Relaxed structures: In2Ge2O7

In In2Ge2O7, every O atom was replaced by S or Te. Each began in the structure of In2Ge2O7, and the atoms and the lattice relaxed within its symmetry.

In2Ge2O7 (C2/m), relaxed in LDA (SIESTA):
{"group": "C2/m", "cell": {"a": 6.606, "b": 8.802, "c": 4.944, "beta": 101.21}, "sites": [["Ge", "4i", 0.2425, 0, 0.4086], ["In", "4g", 0, 0.3039, 0], ["O", "2c", 0, 0, 0.5], ["O", "4i", 0.0809, 0.5, 0.2708], ["O", "8j", 0.2438, 0.1707, 0.2181]]}
